Tetragonal CdMg4O5 from first principles

This crystal was derived from CdZn4O5 (I-4; itself made from ZnO by substitution) by replacing Zn by Mg.

How was it computed?
The geometry is from r2SCAN (VASP, 520 eV cutoff) under symmetry constraints. Single-point runs followed with the hybrid HSE06 (VASP).

Computing times, on virtual CPUs of a shared Intel Xeon server
Method | k-points | One run
r2SCAN (VASP) | 7×7×7 | 3.6 min on 2 CPUs
Hartree-Fock (VASP) | 3×3×3 | 17 min on 2 CPUs
HSE06 (VASP) | 4×4×4 | 3.3 min on 16 CPUs
HSE06+BSE (VASP) | 7×7×7 | 30 min on 16 CPUs
One run is the wall time to compute the 10-atom cell from scratch, at fixed geometry with those k-points, plus any analysis of its bands, orbitals and charges, which differs between methods. Semilocal runs correct the energies, forces and stresses of Hartree-Fock (VASP) for a coarse k-mesh, and a single run's time leaves them out. The time of a method with +BSE in its name includes its semilocal bands and screening, but not the run whose gap it borrows.

Optical values are for the mean permittivity over polarisations, from direct transitions, broadened by 0.1 eV or more, and lack excitons, local fields and phonons. They have a k-mesh of their own (10×10×10), which can leave them a few per cent off. For HSE06 they come from the transitions of r2SCAN, all moved by the difference between the direct gaps, which can jump by a few tenths of an eV where that gap changes its k-point or its bands. The onset of absorption is not the band gap. In tests on known crystals, it was typically 23% too low in PBEsol and 8% too low in r2SCAN, but 9% too high with the hybrid HSE06.

Where are the atoms?
The crystal is tetragonal (I-4). Its primitive cell in JSON:
{"lattice_angstrom": [[-3.672, 3.672, 2.3364], [3.672, -3.672, 2.3364], [3.672, 3.672, -2.3364]], "species": ["O", "O", "O", "O", "O", "Mg", "Mg", "Mg", "Mg", "Cd"], "fractional": [[0.5845, 0.1904, 0.827], [0.2425, 0.4155, 0.6059], [0.8096, 0.6367, 0.3941], [0.3633, 0.7575, 0.173], [0.0, 0.0, 0.0], [0.9455, 0.6517, 0.0968], [0.5549, 0.8486, 0.9032], [0.1514, 0.0545, 0.7062], [0.3483, 0.4451, 0.2938], [0.75, 0.25, 0.5]]}

What does the calculation predict?
Band gap (eV): r2SCAN gives 3.02, HSE06 gives 4.00
Formation energy (eV/atom): r2SCAN gives −2.548
Volume per atom (Å³): r2SCAN gives 12.60
Onset of strong absorption (10 per μm), in eV: r2SCAN gives 3.88, HSE06 gives 4.35

In r2SCAN the gap is nearly direct; the valence edge is mainly O p; the conduction edge is mainly O s, Cd s and Mg s. Hartree-Fock typically makes a semiconductor's gap 5.9 eV too wide. Hartree-Fock in the program VASP disagrees on the band gap, giving 12.26 eV. Excitons were added by the Bethe-Salpeter equation (HSE06+BSE, in VASP), on r2SCAN bands moved rigidly to the gap of HSE06. The equation's k-mesh and limited bands can put its refractive index 5% off, or 10% near the absorption edge. HSE06's gap is often 1 to 3 eV too narrow in a wide-gap crystal, and about 1 eV in a thin film, which puts the excitons too low by as much, and an index up to 15% too high. In HSE06+BSE, the mean refractive index at 589 nm is 1.91.

What is known of its stability?
At 0 K, the machine-learned potential MACE-MPA-0 finds no imaginary vibration in a supercell of 80 atoms.